Relaxed structures: LiCa2LaTi4O12

In LiCa2LaTi4O12 at 4 GPa, every La atom was replaced by Y, Lu or Bi. Each began in the structure of LiCa2LaTi4O12, and the atoms and the lattice relaxed at 4 GPa within its symmetry.

LiCa2YTi4O12 (I4/mmm), at 4 GPa, relaxed in LDA (VASP):
{"group": "I4/mmm", "cell": {"a": 5.342, "c": 15.087}, "sites": [["Ca", "4e", 0, 0, 0.2557], ["Li", "2a", 0, 0, 0], ["O", "4c", 0, 0.5, 0], ["O", "4d", 0, 0.5, 0.25], ["O", "16m", 0.2407, 0.2407, 0.3765], ["Ti", "8g", 0, 0.5, 0.1241], ["Y", "2b", 0, 0, 0.5]]}

LiCa2LuTi4O12 (I4/mmm), at 4 GPa, relaxed in LDA (VASP):
{"group": "I4/mmm", "cell": {"a": 5.339, "c": 15.062}, "sites": [["Ca", "4e", 0, 0, 0.2571], ["Li", "2a", 0, 0, 0], ["Lu", "2b", 0, 0, 0.5], ["O", "4c", 0, 0.5, 0], ["O", "4d", 0, 0.5, 0.25], ["O", "16m", 0.2399, 0.2399, 0.3773], ["Ti", "8g", 0, 0.5, 0.1238]]}

LiCa2BiTi4O12 (I4/mmm), at 4 GPa, relaxed in LDA (VASP):
{"group": "I4/mmm", "cell": {"a": 5.362, "c": 15.156}, "sites": [["Bi", "2b", 0, 0, 0.5], ["Ca", "4e", 0, 0, 0.2521], ["Li", "2a", 0, 0, 0], ["O", "4c", 0, 0.5, 0], ["O", "4d", 0, 0.5, 0.25], ["O", "16m", 0.2444, 0.2444, 0.3731], ["Ti", "8g", 0, 0.5, 0.1252]]}
